Cd5Be2Se2Te5 (R3m)

This crystal was derived from Cd5Zn2Se2Te5 (R3m; itself made from CdTe by substitution) by replacing Zn by Be.

r2SCAN: meta-GGA DFT (VASP), gave the structure
HSE06: hybrid DFT (VASP), at the r2SCAN geometry
PBEsol: plane-wave DFT (VASP), relaxed for itself

Computing times, on virtual CPUs of a shared Intel Xeon server
Method | k-points | One run
r2SCAN (VASP) | 7×7×7 | 4.8 min on 16 CPUs
PBEsol (VASP) | 7×7×7 | 2 min on 8 CPUs
HSE06 (VASP) | 4×4×4 | 45 min on 16 CPUs
One run is the wall time to compute the 14-atom cell from scratch, at fixed geometry with those k-points, plus any analysis of its bands, orbitals and charges, which differs between methods. Semilocal runs correct the energies, forces and stresses of HSE06 (VASP) for a coarse k-mesh, and a single run's time leaves them out.

A machine-learned potential finds that this structure, once disturbed, distorts and gains at least 25 meV per atom. Spin-orbit coupling is left out of the properties listed below, though the crystal holds Te. The HSE06 k-mesh is coarse, which can put its gap about 0.1 eV off.

data_Cd5Be2Se2Te5
_symmetry_space_group_name_H-M 'R3m'
_symmetry_Int_Tables_number 160
_cell_length_a 4.362
_cell_length_b 4.362
_cell_length_c 76.153
_cell_angle_alpha 90
_cell_angle_beta 90
_cell_angle_gamma 120
loop_
_atom_site_label
_atom_site_fract_x
_atom_site_fract_y
_atom_site_fract_z
Be1 0 0 0.1421
Be2 0 0 0.5685
Se1 0 0 0.7547
Se2 0 0 0.468
Cd1 0 0 0.0013
Cd2 0 0 0.7201
Cd3 0 0 0.4332
Cd4 0 0 0.8557
Cd5 0 0 0.2825
Te1 0 0 0.038
Te2 0 0 0.1737
Te3 0 0 0.8926
Te4 0 0 0.6004
Te5 0 0 0.3191

Band gap (eV): r2SCAN gives 1.05, HSE06 gives 1.42, PBEsol gives 0.57
Formation energy (eV/atom): r2SCAN gives −0.492, PBEsol gives −0.330
Volume per atom (Å³): r2SCAN gives 29.87, PBEsol gives 29.04
Harmonic-mean electron mass (m_e): r2SCAN gives 0.140, PBEsol gives 0.097

In r2SCAN the gap is direct; the valence edge is mainly Te p.

At 0 K, the machine-learned potential SevenNet-l3i5+D3(BJ) finds it unstable, with imaginary vibration in a supercell of 56 atoms (down to 109i cm⁻¹).